Relaxed structures: Ga2Al3P3As2

In Ga2Al3P3As2, every Al atom was replaced by In or Sb. Each began in the structure of Ga2Al3P3As2, and the atoms and the lattice relaxed within its symmetry.

Ga2In3P3As2 (Imm2), relaxed in PBE (VASP):
{"group": "Imm2", "cell": {"a": 4.136, "b": 20.856, "c": 5.854}, "sites": [["As", "4d", 0, 0.3923, 0.7672], ["Ga", "4d", 0, 0.2929, 0.0019], ["In", "2b", 0, 0.5, 0.0083], ["In", "4d", 0, 0.1058, 0.9896], ["P", "2a", 0, 0, 0.7642], ["P", "4d", 0, 0.2065, 0.7299]]}

Ga2Sb3P3As2 (Imm2), held on the lattice of Ga2Al3P3As2, relaxed in PBE (VASP):
{"group": "Imm2", "cell": {"a": 3.959, "b": 19.783, "c": 5.594}, "sites": [["As", "4d", 0, 0.0864, 0.7744], ["Ga", "4d", 0, 0.1954, 0.9559], ["P", "2b", 0, 0.5, 0.9296], ["P", "4d", 0, 0.2715, 0.6356], ["Sb", "2a", 0, 0, 0.1418], ["Sb", "4d", 0, 0.3647, 0.9734]]}
